Relaxed structures: C8H4Br2O2

In C8H4Br2O2, every Br atom was replaced by F, Cl or I. Each began in the structure of C8H4Br2O2, and the atoms and the lattice relaxed within its symmetry.

C8H4Br2O2 (C2/c), relaxed in r2SCAN+D3(BJ) (our DFT code):
{"group": "C2/c", "cell": {"a": 17.163, "b": 3.844, "c": 13.846, "beta": 115.17}, "sites": [["Br", "8f", 0.1833, 0.104, 0.7929], ["C", "8f", 0.0076, 0.2766, 0.388], ["C", "8f", 0.0279, 0.1806, 0.3066], ["C", "8f", 0.1161, 0.0701, 0.3588], ["C", "8f", 0.1423, 0.1052, 0.4656], ["H", "8f", 0.0498, 0.3814, 0.1099], ["H", "8f", 0.2014, 0.0501, 0.5342], ["O", "8f", 0.0759, 0.2323, 0.484]]}

C8H4Br2O2 (C2/c), relaxed in rVV10 (our DFT code):
{"group": "C2/c", "cell": {"a": 17.053, "b": 3.829, "c": 13.808, "beta": 115.05}, "sites": [["Br", "8f", 0.1853, 0.1131, 0.2926], ["C", "8f", 0.0071, 0.2799, 0.8886], ["C", "8f", 0.028, 0.1809, 0.8071], ["C", "8f", 0.117, 0.0674, 0.8597], ["C", "8f", 0.1435, 0.1029, 0.9672], ["H", "8f", 0.0508, 0.3887, 0.6095], ["H", "8f", 0.203, 0.0455, 0.0364], ["O", "8f", 0.0762, 0.2345, 0.9862]]}

C8H4Br2O2 (C2/c), relaxed in LDA (SIESTA):
{"group": "C2/c", "cell": {"a": 16.57, "b": 3.595, "c": 13.685, "beta": 115.06}, "sites": [["Br", "8f", 0.188, 0.1207, 0.2916], ["C", "8f", 0.0077, 0.2971, 0.8915], ["C", "8f", 0.029, 0.1957, 0.8075], ["C", "8f", 0.1201, 0.0685, 0.8599], ["C", "8f", 0.1469, 0.1003, 0.9699], ["H", "8f", 0.0529, 0.4221, 0.6058], ["H", "8f", 0.2093, 0.0289, 0.042], ["O", "8f", 0.0782, 0.2393, 0.9882]]}

C8H4F2O2 (C2/c), relaxed in r2SCAN+D3(BJ) (our DFT code):
{"group": "C2/c", "cell": {"a": 18.332, "b": 3.562, "c": 13.513, "beta": 123.19}, "sites": [["C", "8f", 0.0178, 0.2501, 0.4004], ["C", "8f", 0.0311, 0.1641, 0.3132], ["C", "8f", 0.1207, 0.0568, 0.3753], ["C", "8f", 0.1558, 0.0822, 0.4931], ["F", "8f", 0.161, 0.0579, 0.8229], ["H", "8f", 0.0386, 0.3448, 0.1012], ["H", "8f", 0.2189, 0.0254, 0.5709], ["O", "8f", 0.0921, 0.2029, 0.5088]]}

C8H4F2O2 (C2/c), relaxed in rVV10 (our DFT code):
{"group": "C2/c", "cell": {"a": 18.123, "b": 3.565, "c": 13.526, "beta": 123.0}, "sites": [["C", "8f", 0.0157, 0.2537, 0.3994], ["C", "8f", 0.0309, 0.1648, 0.3135], ["C", "8f", 0.1217, 0.0554, 0.3774], ["C", "8f", 0.1562, 0.0815, 0.4952], ["F", "8f", 0.1643, 0.0629, 0.8256], ["H", "8f", 0.0421, 0.3507, 0.1037], ["H", "8f", 0.2198, 0.0238, 0.5738], ["O", "8f", 0.0906, 0.2059, 0.5097]]}

C8H4F2O2 (C2/c), relaxed in LDA (SIESTA) (doubtful: it relaxed to a cell whose proportions differ from the given one's by over 8%):
{"group": "C2/c", "cell": {"a": 17.236, "b": 3.289, "c": 13.56, "beta": 121.98}, "sites": [["C", "8f", 0.0121, 0.2843, 0.3975], ["C", "8f", 0.0307, 0.1859, 0.3127], ["C", "8f", 0.124, 0.0517, 0.3772], ["C", "8f", 0.1563, 0.0762, 0.4943], ["F", "8f", 0.1697, 0.0823, 0.828], ["H", "8f", 0.0497, 0.4072, 0.1065], ["H", "8f", 0.2224, 0.0011, 0.075], ["O", "8f", 0.087, 0.2189, 0.5052]]}

C8H4Cl2O2 (C2/c), relaxed in r2SCAN+D3(BJ) (our DFT code):
{"group": "C2/c", "cell": {"a": 16.788, "b": 3.691, "c": 13.807, "beta": 115.35}, "sites": [["C", "8f", 0.0078, 0.266, 0.3888], ["C", "8f", 0.0286, 0.1754, 0.3068], ["C", "8f", 0.1193, 0.0629, 0.3585], ["C", "8f", 0.146, 0.0904, 0.4659], ["Cl", "8f", 0.1817, 0.0881, 0.7959], ["H", "8f", 0.0512, 0.3691, 0.1086], ["H", "8f", 0.2066, 0.0312, 0.5347], ["O", "8f", 0.0779, 0.2157, 0.485]]}

C8H4Cl2O2 (C2/c), relaxed in rVV10 (our DFT code):
{"group": "C2/c", "cell": {"a": 16.665, "b": 3.687, "c": 13.74, "beta": 115.07}, "sites": [["C", "8f", 0.0072, 0.2671, 0.3896], ["C", "8f", 0.0288, 0.1728, 0.3072], ["C", "8f", 0.1202, 0.0584, 0.3593], ["C", "8f", 0.1472, 0.0877, 0.4677], ["Cl", "8f", 0.1837, 0.0963, 0.7957], ["H", "8f", 0.0524, 0.3737, 0.108], ["H", "8f", 0.2082, 0.0276, 0.5371], ["O", "8f", 0.0781, 0.2173, 0.4874]]}

C8H4Cl2O2 (C2/c), relaxed in LDA (SIESTA):
{"group": "C2/c", "cell": {"a": 16.063, "b": 3.444, "c": 13.598, "beta": 114.67}, "sites": [["C", "8f", 0.0067, 0.2792, 0.392], ["C", "8f", 0.0296, 0.1834, 0.3075], ["C", "8f", 0.1236, 0.0548, 0.3593], ["C", "8f", 0.1502, 0.0792, 0.4699], ["Cl", "8f", 0.1886, 0.1066, 0.7946], ["H", "8f", 0.0564, 0.4017, 0.105], ["H", "8f", 0.2143, 0.0066, 0.5422], ["O", "8f", 0.0789, 0.2163, 0.4886]]}

C8H4I2O2 (C2/c), relaxed in rVV10 (our DFT code):
{"group": "C2/c", "cell": {"a": 17.773, "b": 4.125, "c": 13.869, "beta": 114.73}, "sites": [["C", "8f", 0.0049, 0.295, 0.3861], ["C", "8f", 0.0261, 0.1891, 0.307], ["C", "8f", 0.1105, 0.076, 0.3616], ["C", "8f", 0.1341, 0.1205, 0.4678], ["H", "8f", 0.0502, 0.4069, 0.1141], ["H", "8f", 0.1902, 0.0686, 0.5377], ["I", "8f", 0.1848, 0.1358, 0.7945], ["O", "8f", 0.0696, 0.2555, 0.4842]]}

C8H4I2O2 (C2/c), relaxed in LDA (SIESTA):
{"group": "C2/c", "cell": {"a": 17.351, "b": 3.901, "c": 13.813, "beta": 115.52}, "sites": [["C", "8f", 0.0085, 0.3286, 0.3897], ["C", "8f", 0.0279, 0.2162, 0.3075], ["C", "8f", 0.1145, 0.0898, 0.3612], ["C", "8f", 0.1406, 0.135, 0.4701], ["H", "8f", 0.0486, 0.456, 0.1088], ["H", "8f", 0.2005, 0.0698, 0.5424], ["I", "8f", 0.1862, 0.1356, 0.7914], ["O", "8f", 0.0761, 0.2795, 0.4867]]}

C8H4I2O2 (C2/c), held on the lattice of C8H4Br2O2, relaxed in r2SCAN+D3(BJ) (our DFT code):
{"group": "C2/c", "cell": {"a": 17.217, "b": 3.841, "c": 13.82, "beta": 115.31}, "sites": [["C", "8f", 0.0027, 0.3018, 0.3856], ["C", "8f", 0.0259, 0.1995, 0.3073], ["C", "8f", 0.1129, 0.081, 0.3634], ["C", "8f", 0.1359, 0.1208, 0.4696], ["H", "8f", 0.0547, 0.4137, 0.1153], ["H", "8f", 0.1933, 0.0639, 0.5403], ["I", "8f", 0.1877, 0.135, 0.7961], ["O", "8f", 0.0687, 0.256, 0.4839]]}

C8H4I2O2 (C2/c), held on the lattice of C8H4Br2O2, relaxed in rVV10 (our DFT code):
{"group": "C2/c", "cell": {"a": 17.05, "b": 3.828, "c": 13.809, "beta": 115.04}, "sites": [["C", "8f", 0.001, 0.3042, 0.3854], ["C", "8f", 0.0256, 0.1992, 0.3075], ["C", "8f", 0.1133, 0.0786, 0.3646], ["C", "8f", 0.136, 0.1198, 0.471], ["H", "8f", 0.0573, 0.4196, 0.1163], ["H", "8f", 0.1937, 0.0617, 0.5423], ["I", "8f", 0.1892, 0.1471, 0.7967], ["O", "8f", 0.0673, 0.2587, 0.4852]]}

C8H4I2O2 (C2/c), held on the lattice of C8H4Br2O2, relaxed in LDA (SIESTA):
{"group": "C2/c", "cell": {"a": 16.64, "b": 3.59, "c": 13.616, "beta": 115.15}, "sites": [["C", "8f", 0.0037, 0.32, 0.8904], ["C", "8f", 0.0269, 0.2122, 0.8083], ["C", "8f", 0.1162, 0.076, 0.8637], ["C", "8f", 0.1411, 0.114, 0.9734], ["H", "8f", 0.0562, 0.4527, 0.6083], ["H", "8f", 0.2024, 0.0408, 0.0469], ["I", "8f", 0.188, 0.166, 0.2905], ["O", "8f", 0.0724, 0.2612, 0.9889]]}
